Crystal record: Sn6In6P2N (C2/m)

Sn6In6P2N was built from Ti2In2N (R-3m) by replacing 66.7% of the N by P in an ordered pattern, then replacing Ti by Sn.

We optimised the atoms and lattice with plane-wave r2SCAN in VASP, keeping the symmetry. For comparison we relaxed it with PBEsol (VASP).

Computing times, on virtual CPUs of a shared AMD EPYC server
Method | k-points | One run
r2SCAN (VASP) | 6×6×3 | not given
r2SCAN (GPAW) | 6×6×3 | 77 min on 8 CPUs
PBEsol (VASP) | 6×6×3 | not given
One run is the wall time to compute the 15-atom cell from scratch, at fixed geometry with those k-points, plus any analysis of its bands, orbitals and charges, which differs between methods.

An atom moved by 0.8 Å as the cell relaxed, so its bonds may not be those that it was built with. To within 0.02 Å, the relaxed crystal has the higher symmetry P-31m. A machine-learned potential finds that this structure, once disturbed, distorts and gains at least 23 meV per atom. In a test of crystals so near a higher symmetry, about one in twenty had stopped over 1 meV per atom short of its minimum. The formation energy's elemental references include orthorhombic P. The density of states is a broadened average over interpolated bands, and can be 20% or more from the value at the Fermi level itself.

The crystal is monoclinic (C2/m). Its primitive cell in POSCAR format:
Sn6In6P2N
1.0
-0.0138 6.3464 -0.3129
5.4892 -3.1851 -0.3129
-0.9012 -0.5203 -10.5073
P N Sn In
2 1 6 6
Direct
0 0 0
0.3333 0.6667 0
0.6667 0.3333 0
0.9645 0.3333 0.1488
0.3688 0.0355 0.1488
0.6667 0.6312 0.1488
0.3688 0.3333 0.8512
0.6667 0.0355 0.8512
0.9645 0.6312 0.8512
0.6667 0.6754 0.6134
0.0088 0.3334 0.6134
0.3247 0.9914 0.6134
0.6666 0.9912 0.3866
0.0086 0.6753 0.3866
0.3246 0.3333 0.3866

At 0 K, the machine-learned potential PET-OMat-S finds it unstable, with imaginary vibration at the zone centre (down to 153i cm⁻¹). In r2SCAN it is unstable against its elements.

Property | r2SCAN | PBEsol
Formation energy (eV/atom) | 0.161 | 0.074
Volume per atom (Å³) | 24.61 | 23.92
Density of states within 0.4 eV of E_F (states/eV per atom) | 0.38 | 0.40

It has no band gap in r2SCAN.